Relaxed structures: Cu3Zn3OS5

Hydrostatic pressure was applied to Cu3Zn3OS5. The atoms and the lattice relaxed at each pressure.

Cu3Zn3OS5 (P3m1), at 1 GPa, relaxed in PBE+D3(BJ) (VASP):
{"group": "P3m1", "cell": {"a": 3.695, "c": 17.277}, "sites": [["Cu", "1b", "1/3", "2/3", 0.1088], ["Cu", "1c", "2/3", "1/3", 0.2104], ["Cu", "1c", "2/3", "1/3", 0.5808], ["O", "1a", 0, 0, 0.06], ["S", "1a", 0, 0, 0.4212], ["S", "1a", 0, 0, 0.6182], ["S", "1a", 0, 0, 0.9641], ["S", "1b", "1/3", "2/3", 0.2361], ["S", "1c", "2/3", "1/3", 0.7828], ["Zn", "1b", "1/3", "2/3", 0.3807], ["Zn", "1b", "1/3", "2/3", 0.7247], ["Zn", "1c", "2/3", "1/3", 0.9124]]}

Cu3Zn3OS5 (P3m1), at 2 GPa, relaxed in PBE+D3(BJ) (VASP):
{"group": "P3m1", "cell": {"a": 3.674, "c": 17.14}, "sites": [["Cu", "1b", "1/3", "2/3", 0.1092], ["Cu", "1c", "2/3", "1/3", 0.2106], ["Cu", "1c", "2/3", "1/3", 0.5767], ["O", "1a", 0, 0, 0.0614], ["S", "1a", 0, 0, 0.4233], ["S", "1a", 0, 0, 0.6178], ["S", "1a", 0, 0, 0.9646], ["S", "1b", "1/3", "2/3", 0.2377], ["S", "1c", "2/3", "1/3", 0.7824], ["Zn", "1b", "1/3", "2/3", 0.3811], ["Zn", "1b", "1/3", "2/3", 0.7231], ["Zn", "1c", "2/3", "1/3", 0.9123]]}

Cu3Zn3OS5 (P3m1), at 3 GPa, relaxed in PBE+D3(BJ) (VASP):
{"group": "P3m1", "cell": {"a": 3.654, "c": 17.034}, "sites": [["Cu", "1b", "1/3", "2/3", 0.1094], ["Cu", "1c", "2/3", "1/3", 0.2105], ["Cu", "1c", "2/3", "1/3", 0.5733], ["O", "1a", 0, 0, 0.0625], ["S", "1a", 0, 0, 0.4251], ["S", "1a", 0, 0, 0.6176], ["S", "1a", 0, 0, 0.9651], ["S", "1b", "1/3", "2/3", 0.2389], ["S", "1c", "2/3", "1/3", 0.7822], ["Zn", "1b", "1/3", "2/3", 0.3813], ["Zn", "1b", "1/3", "2/3", 0.7218], ["Zn", "1c", "2/3", "1/3", 0.9123]]}
